Relaxed structures: BaPtBi

Films of BaPtBi with (11-20) faces were cut to different thicknesses. Each has the bulk's composition, and bare surfaces. The in-plane lattice was held at the bulk's, and all atoms relaxed.

BaPtBi (P63/mmc), relaxed in PBEsol (Quantum ESPRESSO):
{"group": "P6_3/mmc", "cell": {"a": 4.685, "c": 9.646}, "sites": [["Ba", "2a", 0, 0, 0], ["Bi", "2d", "1/3", "2/3", 0.75], ["Pt", "2c", "1/3", "2/3", 0.25]]}

The (11-20) surface of BaPtBi (P63/mmc), 4.7 Å film, relaxed in r2SCAN (VASP):
12
Lattice="9.8649 0 0 0 8.1565 0 0 0 15.3392" pbc="T T F"
Bi 2.466 0 5.909
Bi 7.399 0 5.909
Ba 0 4.078 6.707
Ba 4.932 4.078 6.707
Pt 2.466 2.039 7.67
Pt 7.399 2.039 7.67
Pt 2.466 6.117 7.67
Pt 7.399 6.117 7.67
Ba 0 0 8.632
Ba 4.932 0 8.632
Bi 2.466 4.078 9.431
Bi 7.399 4.078 9.431

The (11-20) surface of BaPtBi (P63/mmc), 4.7 Å film, relaxed in PBEsol (Quantum ESPRESSO):
12
Lattice="9.6451 0 0 0 8.1156 0 0 0 15.3392" pbc="T T F"
Bi 2.411 0 5.898
Bi 7.234 0 5.898
Ba 0 4.058 6.724
Ba 4.823 4.058 6.724
Pt 2.411 2.029 7.67
Pt 7.234 2.029 7.67
Pt 2.411 6.087 7.67
Pt 7.234 6.087 7.67
Ba 0 0 8.615
Ba 4.823 0 8.615
Bi 2.411 4.058 9.441
Bi 7.234 4.058 9.441

The (11-20) surface of BaPtBi (P63/mmc), 7.0 Å film, relaxed in r2SCAN (VASP):
18
Lattice="9.8649 0 0 0 8.1565 0 0 0 17.6784" pbc="T T F"
Bi 2.466 1.308 6.324
Bi 7.399 6.849 6.324
Ba 0 4.078 6.488
Ba 4.932 4.078 6.488
Pt 7.399 1.319 6.855
Pt 2.466 6.838 6.855
Ba 0 0 8.839
Ba 4.932 0 8.839
Pt 2.466 2.36 8.839
Bi 7.399 3.07 8.839
Bi 2.466 5.086 8.839
Pt 7.399 5.796 8.839
Pt 7.399 1.319 10.823
Pt 2.466 6.838 10.823
Ba 0 4.078 11.19
Ba 4.932 4.078 11.19
Bi 2.466 1.308 11.355
Bi 7.399 6.849 11.355

The (11-20) surface of BaPtBi (P63/mmc), 7.0 Å film, relaxed in PBEsol (Quantum ESPRESSO):
18
Lattice="9.6451 0 0 0 8.1156 0 0 0 17.6784" pbc="T T F"
Bi 2.411 1.291 6.329
Bi 7.234 6.825 6.329
Ba 0 4.058 6.497
Ba 4.823 4.058 6.497
Pt 7.234 1.326 6.859
Pt 2.411 6.79 6.859
Ba 0 0 8.839
Ba 4.823 0 8.839
Pt 2.411 2.34 8.839
Bi 7.234 3.067 8.839
Bi 2.411 5.048 8.839
Pt 7.234 5.775 8.839
Pt 7.234 1.326 10.82
Pt 2.411 6.79 10.82
Ba 0 4.058 11.181
Ba 4.823 4.058 11.181
Bi 2.411 1.291 11.349
Bi 7.234 6.825 11.349

The (11-20) surface of BaPtBi (P63/mmc), 9.4 Å film, relaxed in r2SCAN (VASP):
24
Lattice="9.8649 0 0 0 8.1565 0 0 0 20.0176" pbc="T T F"
Bi 2.466 1.256 6.079
Bi 7.399 6.9 6.079
Ba 0 4.078 6.734
Ba 4.932 4.078 6.734
Pt 7.399 1.292 6.982
Pt 2.466 6.865 6.982
Pt 2.466 2.514 8.472
Pt 7.399 5.642 8.472
Ba 0 0 8.551
Ba 4.932 0 8.551
Bi 7.399 2.897 9.12
Bi 2.466 5.26 9.12
Bi 2.466 1.181 10.898
Bi 7.399 6.975 10.898
Pt 7.399 1.564 11.546
Ba 0 4.078 11.466
Ba 4.932 4.078 11.466
Pt 2.466 6.593 11.546
Pt 2.466 2.787 13.036
Pt 7.399 5.37 13.036
Ba 0 0 13.284
Ba 4.932 0 13.284
Bi 7.399 2.822 13.938
Bi 2.466 5.335 13.938

The (11-20) surface of BaPtBi (P63/mmc), 9.4 Å film, relaxed in PBEsol (Quantum ESPRESSO):
24
Lattice="9.6451 0 0 0 8.1156 0 0 0 20.0176" pbc="T T F"
Bi 2.411 1.234 6.098
Bi 7.234 6.881 6.098
Ba 0 4.058 6.749
Ba 4.823 4.058 6.749
Pt 7.234 1.305 6.98
Pt 2.411 6.81 6.98
Pt 2.411 2.495 8.489
Pt 7.234 5.62 8.489
Ba 0 0 8.57
Ba 4.823 0 8.57
Bi 7.234 2.894 9.119
Bi 2.411 5.221 9.119
Bi 2.411 1.164 10.899
Bi 7.234 6.952 10.899
Ba 0 4.058 11.448
Ba 4.823 4.058 11.448
Pt 7.234 1.563 11.528
Pt 2.411 6.553 11.528
Pt 2.411 2.752 13.037
Pt 7.234 5.363 13.037
Ba 0 0 13.269
Ba 4.823 0 13.269
Bi 7.234 2.823 13.92
Bi 2.411 5.292 13.92
